Relaxed structures: Zr2TiSn2Se10

A uniaxial stress strained Zr2TiSn2Se10 along [1-100]. Positive strain is tensile. The atoms and the rest of the lattice relaxed, so that the only stress is the imposed one.

Zr2TiSn2Se10 (P3m1), relaxed in rev-vdW-DF2 (Quantum ESPRESSO):
{"group": "P3m1", "cell": {"a": 3.767, "c": 30.664}, "sites": [["Se", "1b", "1/3", "2/3", 0.058], ["Se", "1b", "1/3", "2/3", 0.2482], ["Se", "1b", "1/3", "2/3", 0.4484], ["Se", "1b", "1/3", "2/3", 0.6493], ["Se", "1b", "1/3", "2/3", 0.8533], ["Se", "1c", "2/3", "1/3", 0.1542], ["Se", "1c", "2/3", "1/3", 0.3446], ["Se", "1c", "2/3", "1/3", 0.5455], ["Se", "1c", "2/3", "1/3", 0.747], ["Se", "1c", "2/3", "1/3", 0.9517], ["Sn", "1a", 0, 0, 0.0048], ["Sn", "1a", 0, 0, 0.8001], ["Ti", "1a", 0, 0, 0.2013], ["Zr", "1a", 0, 0, 0.3965], ["Zr", "1a", 0, 0, 0.5973]]}

Zr2TiSn2Se10 (P3m1), -0.8% uniaxial strain along [1-100], relaxed in HSE06+D3 (VASP):
{"group": "Cm", "cell": {"a": 6.443, "b": 3.757, "c": 31.526, "beta": 90.13}, "sites": [["Se", "2a", 0.1659, 0.5, 0.653], ["Se", "2a", 0.1664, 0.5, 0.0463], ["Se", "2a", 0.1667, 0.5, 0.4522], ["Se", "2a", 0.167, 0.5, 0.2505], ["Se", "2a", 0.1671, 0.5, 0.8441], ["Se", "2a", 0.3328, 0, 0.9457], ["Se", "2a", 0.3331, 0, 0.5528], ["Se", "2a", 0.3334, 0, 0.1499], ["Se", "2a", 0.3339, 0, 0.352], ["Se", "2a", 0.3342, 0, 0.7534], ["Sn", "2a", 0.0002, 0, 0.2002], ["Sn", "2a", 0.4996, 0.5, 0.996], ["Ti", "2a", 0.4999, 0.5, 0.7988], ["Zr", "2a", 0.0003, 0, 0.4021], ["Zr", "2a", 0.4995, 0.5, 0.6029]]}

Zr2TiSn2Se10 (P3m1), -0.8% uniaxial strain along [1-100], relaxed in rev-vdW-DF2 (Quantum ESPRESSO):
{"group": "Cm", "cell": {"a": 6.473, "b": 3.774, "c": 30.727, "beta": 90.16}, "sites": [["Se", "2a", 0.1664, 0.5, 0.6555], ["Se", "2a", 0.1665, 0.5, 0.4547], ["Se", "2a", 0.1667, 0.5, 0.2531], ["Se", "2a", 0.1668, 0.5, 0.0483], ["Se", "2a", 0.1672, 0.5, 0.8458], ["Se", "2a", 0.3332, 0, 0.1468], ["Se", "2a", 0.3334, 0, 0.942], ["Se", "2a", 0.3334, 0, 0.5515], ["Se", "2a", 0.3335, 0, 0.3507], ["Se", "2a", 0.3336, 0, 0.7516], ["Sn", "2a", 0.0001, 0, 0.9952], ["Sn", "2a", 0.5, 0.5, 0.2], ["Ti", "2a", 0.4992, 0.5, 0.7986], ["Zr", "2a", 0, 0, 0.4027], ["Zr", "2a", 0.4999, 0.5, 0.6035]]}

Zr2TiSn2Se10 (P3m1), -0.8% uniaxial strain along [1-100], relaxed in r2SCAN+D3(BJ) (VASP):
{"group": "Cm", "cell": {"a": 6.462, "b": 3.768, "c": 30.836, "beta": 90.15}, "sites": [["Se", "2a", 0.1664, 0.5, 0.8451], ["Se", "2a", 0.1665, 0.5, 0.6547], ["Se", "2a", 0.1666, 0.5, 0.4539], ["Se", "2a", 0.1669, 0.5, 0.2519], ["Se", "2a", 0.1669, 0.5, 0.0472], ["Se", "2a", 0.3328, 0, 0.7521], ["Se", "2a", 0.3332, 0, 0.1482], ["Se", "2a", 0.3332, 0, 0.9435], ["Se", "2a", 0.3335, 0, 0.552], ["Se", "2a", 0.3336, 0, 0.3513], ["Sn", "2a", 0, 0, 0.2001], ["Sn", "2a", 0.0001, 0, 0.9953], ["Ti", "2a", 0.0003, 0, 0.7986], ["Zr", "2a", 0.0001, 0, 0.4026], ["Zr", "2a", 0.5, 0.5, 0.6034]]}

Zr2TiSn2Se10 (P3m1), -1.6% uniaxial strain along [1-100], relaxed in HSE06+D3 (VASP):
{"group": "Cm", "cell": {"a": 6.391, "b": 3.763, "c": 31.56, "beta": 90.29}, "sites": [["Se", "2a", 0.1659, 0.5, 0.6532], ["Se", "2a", 0.1663, 0.5, 0.4524], ["Se", "2a", 0.1666, 0.5, 0.8441], ["Se", "2a", 0.1669, 0.5, 0.0464], ["Se", "2a", 0.167, 0.5, 0.2506], ["Se", "2a", 0.3328, 0, 0.7533], ["Se", "2a", 0.3329, 0, 0.9455], ["Se", "2a", 0.3329, 0, 0.1498], ["Se", "2a", 0.3333, 0, 0.5527], ["Se", "2a", 0.3337, 0, 0.352], ["Sn", "2a", 0.4999, 0.5, 0.9959], ["Sn", "2a", 0.5, 0.5, 0.2003], ["Ti", "2a", 0.0018, 0, 0.7987], ["Zr", "2a", 0, 0, 0.4022], ["Zr", "2a", 0.4996, 0.5, 0.6029]]}

Zr2TiSn2Se10 (P3m1), -1.6% uniaxial strain along [1-100], relaxed in rev-vdW-DF2 (Quantum ESPRESSO):
{"group": "Cm", "cell": {"a": 6.42, "b": 3.78, "c": 30.793, "beta": 90.31}, "sites": [["Se", "2a", 0.1659, 0.5, 0.6555], ["Se", "2a", 0.1663, 0.5, 0.4548], ["Se", "2a", 0.1665, 0.5, 0.8458], ["Se", "2a", 0.1667, 0.5, 0.2532], ["Se", "2a", 0.1668, 0.5, 0.0483], ["Se", "2a", 0.3332, 0, 0.7514], ["Se", "2a", 0.3334, 0, 0.1469], ["Se", "2a", 0.3335, 0, 0.5514], ["Se", "2a", 0.3335, 0, 0.942], ["Se", "2a", 0.3338, 0, 0.3507], ["Sn", "2a", 0.0002, 0, 0.9952], ["Sn", "2a", 0.5, 0.5, 0.2001], ["Ti", "2a", 0.0006, 0, 0.7986], ["Zr", "2a", 0, 0, 0.4028], ["Zr", "2a", 0.4997, 0.5, 0.6034]]}

Zr2TiSn2Se10 (P3m1), -1.6% uniaxial strain along [1-100], relaxed in r2SCAN+D3(BJ) (VASP):
{"group": "Cm", "cell": {"a": 6.41, "b": 3.776, "c": 30.89, "beta": 90.33}, "sites": [["Se", "2a", 0.1662, 0.5, 0.6548], ["Se", "2a", 0.1665, 0.5, 0.4541], ["Se", "2a", 0.1668, 0.5, 0.8451], ["Se", "2a", 0.1671, 0.5, 0.0472], ["Se", "2a", 0.1671, 0.5, 0.252], ["Se", "2a", 0.3328, 0, 0.752], ["Se", "2a", 0.333, 0, 0.9434], ["Se", "2a", 0.3331, 0, 0.1482], ["Se", "2a", 0.3334, 0, 0.552], ["Se", "2a", 0.3337, 0, 0.3512], ["Sn", "2a", 0, 0, 0.9953], ["Sn", "2a", 0.0001, 0, 0.2001], ["Ti", "2a", 0.0004, 0, 0.7985], ["Zr", "2a", 0.0001, 0, 0.4027], ["Zr", "2a", 0.4997, 0.5, 0.6034]]}

Zr2TiSn2Se10 (P3m1), -2.4% uniaxial strain along [1-100], relaxed in HSE06+D3 (VASP):
{"group": "Cm", "cell": {"a": 6.339, "b": 3.771, "c": 31.611, "beta": 90.52}, "sites": [["Se", "2a", 0.1664, 0.5, 0.6532], ["Se", "2a", 0.1664, 0.5, 0.4526], ["Se", "2a", 0.167, 0.5, 0.2507], ["Se", "2a", 0.1674, 0.5, 0.8441], ["Se", "2a", 0.1676, 0.5, 0.0464], ["Se", "2a", 0.3322, 0, 0.1499], ["Se", "2a", 0.3328, 0, 0.9455], ["Se", "2a", 0.3331, 0, 0.7531], ["Se", "2a", 0.3336, 0, 0.5526], ["Se", "2a", 0.3337, 0, 0.352], ["Sn", "2a", 0.0002, 0, 0.9959], ["Sn", "2a", 0.4996, 0.5, 0.2003], ["Ti", "2a", 0.0002, 0, 0.7986], ["Zr", "2a", 0, 0, 0.4023], ["Zr", "2a", 0.4999, 0.5, 0.6029]]}

Zr2TiSn2Se10 (P3m1), -2.4% uniaxial strain along [1-100], relaxed in rev-vdW-DF2 (Quantum ESPRESSO):
{"group": "Cm", "cell": {"a": 6.368, "b": 3.788, "c": 30.852, "beta": 90.49}, "sites": [["Se", "2a", 0.1657, 0.5, 0.6555], ["Se", "2a", 0.1662, 0.5, 0.4549], ["Se", "2a", 0.1663, 0.5, 0.8458], ["Se", "2a", 0.1667, 0.5, 0.2533], ["Se", "2a", 0.1668, 0.5, 0.0483], ["Se", "2a", 0.3328, 0, 0.7512], ["Se", "2a", 0.3334, 0, 0.1469], ["Se", "2a", 0.3336, 0, 0.5513], ["Se", "2a", 0.3336, 0, 0.942], ["Se", "2a", 0.3339, 0, 0.3507], ["Sn", "2a", 0, 0, 0.2001], ["Sn", "2a", 0.0002, 0, 0.9952], ["Ti", "2a", 0.0012, 0, 0.7985], ["Zr", "2a", 0.4996, 0.5, 0.6034], ["Zr", "2a", 0.5, 0.5, 0.4028]]}

Zr2TiSn2Se10 (P3m1), -2.4% uniaxial strain along [1-100], relaxed in r2SCAN+D3(BJ) (VASP):
{"group": "Cm", "cell": {"a": 6.358, "b": 3.783, "c": 30.94, "beta": 90.54}, "sites": [["Se", "2a", 0.1662, 0.5, 0.6548], ["Se", "2a", 0.1666, 0.5, 0.4542], ["Se", "2a", 0.1669, 0.5, 0.8452], ["Se", "2a", 0.1673, 0.5, 0.0472], ["Se", "2a", 0.1674, 0.5, 0.2521], ["Se", "2a", 0.3324, 0, 0.7519], ["Se", "2a", 0.3327, 0, 0.9434], ["Se", "2a", 0.3328, 0, 0.1483], ["Se", "2a", 0.3334, 0, 0.5518], ["Se", "2a", 0.3338, 0, 0.3512], ["Sn", "2a", 0, 0, 0.9953], ["Sn", "2a", 0.0001, 0, 0.2002], ["Ti", "2a", 0.0006, 0, 0.7985], ["Zr", "2a", 0.0002, 0, 0.4027], ["Zr", "2a", 0.4997, 0.5, 0.6033]]}

Zr2TiSn2Se10 (P3m1), -2.4% uniaxial strain along [1-100], other dimensions held, relaxed in HSE06+D3 (VASP):
{"group": "Cm", "cell": {"a": 6.339, "b": 3.75, "c": 31.455, "beta": 90.0}, "sites": [["Se", "2a", 0.1638, 0.5, 0.1556], ["Se", "2a", 0.1652, 0.5, 0.7491], ["Se", "2a", 0.1655, 0.5, 0.547], ["Se", "2a", 0.1655, 0.5, 0.9534], ["Se", "2a", 0.1658, 0.5, 0.3463], ["Se", "2a", 0.333, 0, 0.2472], ["Se", "2a", 0.3341, 0, 0.8507], ["Se", "2a", 0.3344, 0, 0.0549], ["Se", "2a", 0.3363, 0, 0.6483], ["Se", "2a", 0.3366, 0, 0.4476], ["Sn", "2a", 0.4996, 0.5, 0.7998], ["Sn", "2a", 0.5, 0.5, 0.0042], ["Ti", "2a", 0.4984, 0.5, 0.2014], ["Zr", "2a", 0.0009, 0, 0.5976], ["Zr", "2a", 0.0011, 0, 0.397]]}

Zr2TiSn2Se10 (P3m1), -2.4% uniaxial strain along [1-100], other dimensions held, relaxed in rev-vdW-DF2 (Quantum ESPRESSO):
{"group": "Cm", "cell": {"a": 6.368, "b": 3.767, "c": 30.663, "beta": 90.0}, "sites": [["Se", "2a", 0.1625, 0.5, 0.1539], ["Se", "2a", 0.1637, 0.5, 0.3442], ["Se", "2a", 0.165, 0.5, 0.9512], ["Se", "2a", 0.1652, 0.5, 0.5447], ["Se", "2a", 0.1654, 0.5, 0.7462], ["Se", "2a", 0.3323, 0, 0.2492], ["Se", "2a", 0.3348, 0, 0.0584], ["Se", "2a", 0.335, 0, 0.4493], ["Se", "2a", 0.3353, 0, 0.8533], ["Se", "2a", 0.3363, 0, 0.6497], ["Sn", "2a", 0.0003, 0, 0.7998], ["Sn", "2a", 0.4999, 0.5, 0.0048], ["Ti", "2a", 0.0041, 0, 0.2015], ["Zr", "2a", 0.0007, 0, 0.5972], ["Zr", "2a", 0.4994, 0.5, 0.3967]]}

Zr2TiSn2Se10 (P3m1), -2.4% uniaxial strain along [1-100], other dimensions held, relaxed in r2SCAN+D3(BJ) (VASP):
{"group": "Cm", "cell": {"a": 6.358, "b": 3.761, "c": 30.781, "beta": 90.0}, "sites": [["Se", "2a", 0.1632, 0.5, 0.1544], ["Se", "2a", 0.1645, 0.5, 0.3448], ["Se", "2a", 0.1649, 0.5, 0.9523], ["Se", "2a", 0.1656, 0.5, 0.5456], ["Se", "2a", 0.1658, 0.5, 0.7477], ["Se", "2a", 0.3321, 0, 0.2484], ["Se", "2a", 0.3337, 0, 0.0568], ["Se", "2a", 0.3346, 0, 0.8522], ["Se", "2a", 0.3352, 0, 0.4486], ["Se", "2a", 0.3363, 0, 0.6493], ["Sn", "2a", 0.0002, 0, 0.7999], ["Sn", "2a", 0.4993, 0.5, 0.0045], ["Ti", "2a", 0.0037, 0, 0.2014], ["Zr", "2a", 0.001, 0, 0.5974], ["Zr", "2a", 0.4999, 0.5, 0.3967]]}
